Monoclinic PtPd2IrSi4 from first principles

This crystal was derived from PtPd2NiSi4 (Pm; itself made from PtSi by substitution) by replacing Ni by Ir.

Method
Structure relaxed by PBEsol in the program VASP. Relaxed separately: the machine-learned potential MACE-MPA-0.

Computing times, on virtual CPUs of a shared server
Method | k-points | One run
PBEsol (VASP) | 7×11×7 | 4.2 min on 1 CPU
LAK (VASP) | 7×11×7 | 5 min on 8 CPUs
MACE-MPA-0 | n/a | under 1 s on 1 CPU
One run is the wall time to compute the 8-atom cell from scratch, at fixed geometry with those k-points, plus any analysis of its bands, orbitals and charges, which differs between methods.

The density of states is a broadened average over interpolated bands, and can be 20% or more from the value at the Fermi level itself.

Structure
The crystal is monoclinic (Pm). Its primitive cell in JSON:
{"lattice_angstrom": [[5.5049, 0.0, -0.0084], [0.0, -3.5116, 0.0], [0.0348, 0.0, -6.0137]], "species": ["Si", "Si", "Si", "Si", "Ir", "Pd", "Pd", "Pt"], "fractional": [[0.6697, 0.0, 0.083], [0.3285, 0.5, 0.9269], [0.1909, 0.0, 0.4151], [0.8162, 0.5, 0.5756], [0.4962, 0.5, 0.3067], [0.0012, 0.0, 0.8073], [0.995, 0.5, 0.1897], [0.5023, 0.0, 0.6957]]}

Properties
Method | Formation energy (eV/atom) | Volume per atom (Å³) | Bulk modulus (GPa) | Density of states at E_F (states/eV per atom)
PBEsol | −0.717 | 14.53 | n/a | 0.23
MACE-MPA-0 | −0.641 | 14.87 | 168 | n/a

It has no band gap in PBEsol.

Stability
At 0 K, MACE-MPA-0 finds no imaginary vibration in a supercell of 64 atoms.